Computed properties of CdAl2SiO6 (R3)

CdAl2SiO6 was modelled from CdIn2SiO6 (R-3; itself made from LaAlO3 by substitution) by rearranging the Cd and In atoms into a pattern of space group R3, then replacing In by Al.

VASP relaxed the cell in r2SCAN, with PBE PAW potentials (O, Al, Si, Cd), a 520 eV cutoff, Gaussian smearing of 0.02 eV. That geometry also served for the hybrid HSE06 (VASP). A copy was also relaxed with PBEsol (VASP).

Computing times, on virtual CPUs of a shared Intel Xeon server
Method | k-points | One run
r2SCAN (VASP) | 5×5×5 | 6.1 min on 1 CPU
PBEsol (VASP) | 5×5×5 | 2.9 min on 1 CPU
TPSS (VASP) | 5×5×5 | 8 min on 1 CPU
HSE06 (VASP) | 3×3×3 | 3 min on 16 CPUs
One run is the wall time to compute the 20-atom cell from scratch, at fixed geometry with those k-points, plus any analysis of its bands, orbitals and charges, which differs between methods.

An atom moved by 1.0 Å as the cell relaxed, so its bonds may not be those that it was built with.

data_CdAl2SiO6
_symmetry_space_group_name_H-M 'R3'
_symmetry_Int_Tables_number 146
_cell_length_a 4.981
_cell_length_b 4.981
_cell_length_c 26.321
_cell_angle_alpha 90
_cell_angle_beta 90
_cell_angle_gamma 120
loop_
_atom_site_label
_atom_site_fract_x
_atom_site_fract_y
_atom_site_fract_z
O1 0.6019 0.0343 0.0366
O2 0.2442 0.3072 0.1999
O3 0.3527 0.0274 0.1196
O4 0.0165 0.2918 0.2866
Si1 0 0 0.7534
Si2 0 0 0.244
Cd1 0 0 0.0429
Al1 0 0 0.4945
Cd2 0 0 0.8981
Al2 0 0 0.3398
Al3 0 0 0.649
Al4 0 0 0.1503

At 0 K, the machine-learned potential MACE-MPA-0 finds no imaginary vibration at the zone centre.

Band gap (eV): r2SCAN gives 4.29, HSE06 gives 5.37, PBEsol gives 3.47
Formation energy (eV/atom): r2SCAN gives −2.653, PBEsol gives −2.492
Volume per atom (Å³): r2SCAN gives 9.42, PBEsol gives 9.47
Harmonic-mean electron mass (m_e): r2SCAN gives 0.385, PBEsol gives 0.357

In r2SCAN the gap is indirect; the valence edge is mainly O p; the conduction edge is mainly O s and Cd s.